Relaxed structures: MgScNO

In MgScNO, every Sc atom was replaced by Y, La or Lu. Each began in the structure of MgScNO, and the atoms and the lattice relaxed within its symmetry.

MgScNO (P4/mmm), relaxed in LAK (VASP):
{"group": "P4/mmm", "cell": {"a": 3.135, "c": 4.381}, "sites": [["Mg", "1a", 0, 0, 0], ["N", "1b", 0, 0, 0.5], ["O", "1c", 0.5, 0.5, 0], ["Sc", "1d", 0.5, 0.5, 0.5]]}

MgScNO (P4/mmm), relaxed in TM (VASP):
{"group": "P4/mmm", "cell": {"a": 3.117, "c": 4.374}, "sites": [["Mg", "1a", 0, 0, 0], ["N", "1b", 0, 0, 0.5], ["O", "1c", 0.5, 0.5, 0], ["Sc", "1d", 0.5, 0.5, 0.5]]}

MgYNO (P4/mmm), relaxed in r2SCAN (VASP):
{"group": "P4/mmm", "cell": {"a": 3.351, "c": 4.515}, "sites": [["Mg", "1a", 0, 0, 0], ["N", "1b", 0, 0, 0.5], ["O", "1c", 0.5, 0.5, 0], ["Y", "1d", 0.5, 0.5, 0.5]]}

MgYNO (P4/mmm), relaxed in LDA (GPAW):
{"group": "P4/mmm", "cell": {"a": 3.302, "c": 4.451}, "sites": [["Mg", "1a", 0, 0, 0], ["N", "1b", 0, 0, 0.5], ["O", "1c", 0.5, 0.5, 0], ["Y", "1d", 0.5, 0.5, 0.5]]}

MgYNO (P4/mmm), relaxed in LAK (VASP):
{"group": "P4/mmm", "cell": {"a": 3.377, "c": 4.535}, "sites": [["Mg", "1a", 0, 0, 0], ["N", "1b", 0, 0, 0.5], ["O", "1c", 0.5, 0.5, 0], ["Y", "1d", 0.5, 0.5, 0.5]]}

MgYNO (P4/mmm), relaxed in TM (VASP):
{"group": "P4/mmm", "cell": {"a": 3.346, "c": 4.523}, "sites": [["Mg", "1a", 0, 0, 0], ["N", "1b", 0, 0, 0.5], ["O", "1c", 0.5, 0.5, 0], ["Y", "1d", 0.5, 0.5, 0.5]]}

MgLaNO (P4/mmm), unstable to distortion according to a learned potential, relaxed in r2SCAN (VASP):
{"group": "P4/mmm", "cell": {"a": 3.62, "c": 4.672}, "sites": [["La", "1d", 0.5, 0.5, 0.5], ["Mg", "1a", 0, 0, 0], ["N", "1b", 0, 0, 0.5], ["O", "1c", 0.5, 0.5, 0]]}

MgLaNO (P4/mmm), unstable to distortion according to a learned potential, relaxed in LDA (GPAW):
{"group": "P4/mmm", "cell": {"a": 3.574, "c": 4.623}, "sites": [["La", "1d", 0.5, 0.5, 0.5], ["Mg", "1a", 0, 0, 0], ["N", "1b", 0, 0, 0.5], ["O", "1c", 0.5, 0.5, 0]]}

MgLaNO (P4/mmm), unstable to distortion according to a learned potential, relaxed in LAK (VASP):
{"group": "P4/mmm", "cell": {"a": 3.66, "c": 4.691}, "sites": [["La", "1d", 0.5, 0.5, 0.5], ["Mg", "1a", 0, 0, 0], ["N", "1b", 0, 0, 0.5], ["O", "1c", 0.5, 0.5, 0]]}

MgLuNO (P4/mmm), relaxed in r2SCAN (VASP):
{"group": "P4/mmm", "cell": {"a": 3.267, "c": 4.468}, "sites": [["Lu", "1d", 0.5, 0.5, 0.5], ["Mg", "1a", 0, 0, 0], ["N", "1b", 0, 0, 0.5], ["O", "1c", 0.5, 0.5, 0]]}

MgLuNO (P4/mmm), relaxed in LDA (GPAW):
{"group": "P4/mmm", "cell": {"a": 3.217, "c": 4.414}, "sites": [["Lu", "1d", 0.5, 0.5, 0.5], ["Mg", "1a", 0, 0, 0], ["N", "1b", 0, 0, 0.5], ["O", "1c", 0.5, 0.5, 0]]}

MgLuNO (P4/mmm), relaxed in LAK (VASP):
{"group": "P4/mmm", "cell": {"a": 3.294, "c": 4.485}, "sites": [["Lu", "1d", 0.5, 0.5, 0.5], ["Mg", "1a", 0, 0, 0], ["N", "1b", 0, 0, 0.5], ["O", "1c", 0.5, 0.5, 0]]}

MgLuNO (P4/mmm), relaxed in TM (VASP):
{"group": "P4/mmm", "cell": {"a": 3.257, "c": 4.467}, "sites": [["Lu", "1d", 0.5, 0.5, 0.5], ["Mg", "1a", 0, 0, 0], ["N", "1b", 0, 0, 0.5], ["O", "1c", 0.5, 0.5, 0]]}

MgLuNO (P4/mmm), held on the lattice of MgScNO, relaxed in r2SCAN (VASP):
{"group": "P4/mmm", "cell": {"a": 3.115, "c": 4.37}, "sites": [["Lu", "1d", 0.5, 0.5, 0.5], ["Mg", "1a", 0, 0, 0], ["N", "1b", 0, 0, 0.5], ["O", "1c", 0.5, 0.5, 0]]}

MgLuNO (P4/mmm), held on the lattice of MgScNO, relaxed in LDA (GPAW):
{"group": "P4/mmm", "cell": {"a": 3.068, "c": 4.304}, "sites": [["Lu", "1d", 0.5, 0.5, 0.5], ["Mg", "1a", 0, 0, 0], ["N", "1b", 0, 0, 0.5], ["O", "1c", 0.5, 0.5, 0]]}

MgLuNO (P4/mmm), held on the lattice of MgScNO, relaxed in LAK (VASP):
{"group": "P4/mmm", "cell": {"a": 3.136, "c": 4.381}, "sites": [["Lu", "1d", 0.5, 0.5, 0.5], ["Mg", "1a", 0, 0, 0], ["N", "1b", 0, 0, 0.5], ["O", "1c", 0.5, 0.5, 0]]}

MgLuNO (P4/mmm), held on the lattice of MgScNO, relaxed in TM (VASP):
{"group": "P4/mmm", "cell": {"a": 3.117, "c": 4.374}, "sites": [["Lu", "1d", 0.5, 0.5, 0.5], ["Mg", "1a", 0, 0, 0], ["N", "1b", 0, 0, 0.5], ["O", "1c", 0.5, 0.5, 0]]}
